Relaxed structures: Pd3Ni3GeSi5

In Pd3Ni3GeSi5, every Pd atom was replaced by Ru or Pt. Each began in the structure of Pd3Ni3GeSi5, and the atoms and the lattice relaxed within its symmetry.

Pd3Ni3GeSi5 (P4mm), relaxed in optB86b-vdW (VASP):
{"group": "P4mm", "cell": {"a": 3.289, "c": 14.75}, "sites": [["Ge", "1a", 0, 0, 0.7251], ["Ni", "1a", 0, 0, 0.2161], ["Ni", "1b", 0.5, 0.5, 0.1145], ["Ni", "1b", 0.5, 0.5, 0.7827], ["Pd", "1a", 0, 0, 0.5513], ["Pd", "1a", 0, 0, 0.8945], ["Pd", "1b", 0.5, 0.5, 0.4374], ["Si", "1a", 0, 0, 0.0613], ["Si", "1a", 0, 0, 0.3731], ["Si", "1b", 0.5, 0.5, 0.2699], ["Si", "1b", 0.5, 0.5, 0.6174], ["Si", "1b", 0.5, 0.5, 0.9568]]}

Pd3Ni3GeSi5 (P4mm), relaxed in r2SCAN-L (VASP):
{"group": "P4mm", "cell": {"a": 3.3, "c": 14.7}, "sites": [["Ge", "1a", 0, 0, 0.725], ["Ni", "1a", 0, 0, 0.2158], ["Ni", "1b", 0.5, 0.5, 0.1145], ["Ni", "1b", 0.5, 0.5, 0.7818], ["Pd", "1a", 0, 0, 0.5519], ["Pd", "1a", 0, 0, 0.8948], ["Pd", "1b", 0.5, 0.5, 0.437], ["Si", "1a", 0, 0, 0.0614], ["Si", "1a", 0, 0, 0.3722], ["Si", "1b", 0.5, 0.5, 0.2697], ["Si", "1b", 0.5, 0.5, 0.6185], ["Si", "1b", 0.5, 0.5, 0.9575]]}

Pd3Ni3GeSi5 (P4mm), relaxed in HSEsol (our DFT code):
{"group": "P4mm", "cell": {"a": 3.233, "c": 14.561}, "sites": [["Ge", "1a", 0, 0, 0.7249], ["Ni", "1a", 0, 0, 0.2151], ["Ni", "1b", 0.5, 0.5, 0.1152], ["Ni", "1b", 0.5, 0.5, 0.7825], ["Pd", "1a", 0, 0, 0.5519], ["Pd", "1a", 0, 0, 0.8935], ["Pd", "1b", 0.5, 0.5, 0.4376], ["Si", "1a", 0, 0, 0.061], ["Si", "1a", 0, 0, 0.3724], ["Si", "1b", 0.5, 0.5, 0.2698], ["Si", "1b", 0.5, 0.5, 0.6187], ["Si", "1b", 0.5, 0.5, 0.9573]]}

Ru3Ni3GeSi5 (P4mm), relaxed in PBEsol (our DFT code):
{"group": "P4mm", "cell": {"a": 3.121, "c": 15.268}, "sites": [["Ge", "1a", 0, 0, 0.7271], ["Ni", "1a", 0, 0, 0.2116], ["Ni", "1b", 0.5, 0.5, 0.1159], ["Ni", "1b", 0.5, 0.5, 0.781], ["Ru", "1a", 0, 0, 0.5604], ["Ru", "1a", 0, 0, 0.8977], ["Ru", "1b", 0.5, 0.5, 0.428], ["Si", "1a", 0, 0, 0.0583], ["Si", "1a", 0, 0, 0.3657], ["Si", "1b", 0.5, 0.5, 0.2691], ["Si", "1b", 0.5, 0.5, 0.6235], ["Si", "1b", 0.5, 0.5, 0.9617]]}

Ru3Ni3GeSi5 (P4mm), relaxed in optB86b-vdW (VASP):
{"group": "P4mm", "cell": {"a": 3.152, "c": 15.347}, "sites": [["Ge", "1a", 0, 0, 0.7275], ["Ni", "1a", 0, 0, 0.212], ["Ni", "1b", 0.5, 0.5, 0.1157], ["Ni", "1b", 0.5, 0.5, 0.7811], ["Ru", "1a", 0, 0, 0.56], ["Ru", "1a", 0, 0, 0.8981], ["Ru", "1b", 0.5, 0.5, 0.4278], ["Si", "1a", 0, 0, 0.0587], ["Si", "1a", 0, 0, 0.3661], ["Si", "1b", 0.5, 0.5, 0.2688], ["Si", "1b", 0.5, 0.5, 0.6226], ["Si", "1b", 0.5, 0.5, 0.9616]]}

Ru3Ni3GeSi5 (P4mm), relaxed in r2SCAN-L (VASP):
{"group": "P4mm", "cell": {"a": 3.152, "c": 15.333}, "sites": [["Ge", "1a", 0, 0, 0.7276], ["Ni", "1a", 0, 0, 0.2117], ["Ni", "1b", 0.5, 0.5, 0.1157], ["Ni", "1b", 0.5, 0.5, 0.7803], ["Ru", "1a", 0, 0, 0.5612], ["Ru", "1a", 0, 0, 0.8989], ["Ru", "1b", 0.5, 0.5, 0.4266], ["Si", "1a", 0, 0, 0.0588], ["Si", "1a", 0, 0, 0.3648], ["Si", "1b", 0.5, 0.5, 0.2684], ["Si", "1b", 0.5, 0.5, 0.6235], ["Si", "1b", 0.5, 0.5, 0.9625]]}

Ru3Ni3GeSi5 (P4mm), relaxed in HSEsol (our DFT code):
{"group": "P4mm", "cell": {"a": 3.091, "c": 15.217}, "sites": [["Ge", "1a", 0, 0, 0.7277], ["Ni", "1a", 0, 0, 0.2111], ["Ni", "1b", 0.5, 0.5, 0.1157], ["Ni", "1b", 0.5, 0.5, 0.7808], ["Ru", "1a", 0, 0, 0.5621], ["Ru", "1a", 0, 0, 0.8981], ["Ru", "1b", 0.5, 0.5, 0.4263], ["Si", "1a", 0, 0, 0.059], ["Si", "1a", 0, 0, 0.3654], ["Si", "1b", 0.5, 0.5, 0.2681], ["Si", "1b", 0.5, 0.5, 0.6239], ["Si", "1b", 0.5, 0.5, 0.9618]]}

Ru3Ni3GeSi5 (P4mm), relaxed in HSE06 (our DFT code):
{"group": "P4mm", "cell": {"a": 3.112, "c": 15.32}, "sites": [["Ge", "1a", 0, 0, 0.7276], ["Ni", "1a", 0, 0, 0.2113], ["Ni", "1b", 0.5, 0.5, 0.1155], ["Ni", "1b", 0.5, 0.5, 0.7807], ["Ru", "1a", 0, 0, 0.5625], ["Ru", "1a", 0, 0, 0.8986], ["Ru", "1b", 0.5, 0.5, 0.4258], ["Si", "1a", 0, 0, 0.0589], ["Si", "1a", 0, 0, 0.3654], ["Si", "1b", 0.5, 0.5, 0.2682], ["Si", "1b", 0.5, 0.5, 0.6237], ["Si", "1b", 0.5, 0.5, 0.9619]]}

Pt3Ni3GeSi5 (P4mm), relaxed in r2SCAN (our DFT code):
{"group": "P4mm", "cell": {"a": 3.318, "c": 14.553}, "sites": [["Ge", "1a", 0, 0, 0.7259], ["Ni", "1a", 0, 0, 0.2175], ["Ni", "1b", 0.5, 0.5, 0.1132], ["Ni", "1b", 0.5, 0.5, 0.7806], ["Pt", "1a", 0, 0, 0.5543], ["Pt", "1a", 0, 0, 0.8962], ["Pt", "1b", 0.5, 0.5, 0.4349], ["Si", "1a", 0, 0, 0.0622], ["Si", "1a", 0, 0, 0.3749], ["Si", "1b", 0.5, 0.5, 0.269], ["Si", "1b", 0.5, 0.5, 0.6162], ["Si", "1b", 0.5, 0.5, 0.9551]]}

Pt3Ni3GeSi5 (P4mm), relaxed in PBEsol (our DFT code):
{"group": "P4mm", "cell": {"a": 3.293, "c": 14.599}, "sites": [["Ge", "1a", 0, 0, 0.7257], ["Ni", "1a", 0, 0, 0.2172], ["Ni", "1b", 0.5, 0.5, 0.1132], ["Ni", "1b", 0.5, 0.5, 0.7814], ["Pt", "1a", 0, 0, 0.5538], ["Pt", "1a", 0, 0, 0.8956], ["Pt", "1b", 0.5, 0.5, 0.4353], ["Si", "1a", 0, 0, 0.0621], ["Si", "1a", 0, 0, 0.3746], ["Si", "1b", 0.5, 0.5, 0.2689], ["Si", "1b", 0.5, 0.5, 0.6167], ["Si", "1b", 0.5, 0.5, 0.9554]]}

Pt3Ni3GeSi5 (P4mm), relaxed in optB86b-vdW (VASP):
{"group": "P4mm", "cell": {"a": 3.329, "c": 14.695}, "sites": [["Ge", "1a", 0, 0, 0.7263], ["Ni", "1a", 0, 0, 0.218], ["Ni", "1b", 0.5, 0.5, 0.1127], ["Ni", "1b", 0.5, 0.5, 0.7812], ["Pt", "1a", 0, 0, 0.5536], ["Pt", "1a", 0, 0, 0.8968], ["Pt", "1b", 0.5, 0.5, 0.4345], ["Si", "1a", 0, 0, 0.0629], ["Si", "1a", 0, 0, 0.3752], ["Si", "1b", 0.5, 0.5, 0.2684], ["Si", "1b", 0.5, 0.5, 0.6154], ["Si", "1b", 0.5, 0.5, 0.9549]]}

Pt3Ni3GeSi5 (P4mm), relaxed in HSE06 (our DFT code):
{"group": "P4mm", "cell": {"a": 3.299, "c": 14.565}, "sites": [["Ge", "1a", 0, 0, 0.7255], ["Ni", "1a", 0, 0, 0.2167], ["Ni", "1b", 0.5, 0.5, 0.1138], ["Ni", "1b", 0.5, 0.5, 0.7815], ["Pt", "1a", 0, 0, 0.5539], ["Pt", "1a", 0, 0, 0.8955], ["Pt", "1b", 0.5, 0.5, 0.4352], ["Si", "1a", 0, 0, 0.062], ["Si", "1a", 0, 0, 0.3744], ["Si", "1b", 0.5, 0.5, 0.2691], ["Si", "1b", 0.5, 0.5, 0.6169], ["Si", "1b", 0.5, 0.5, 0.9556]]}
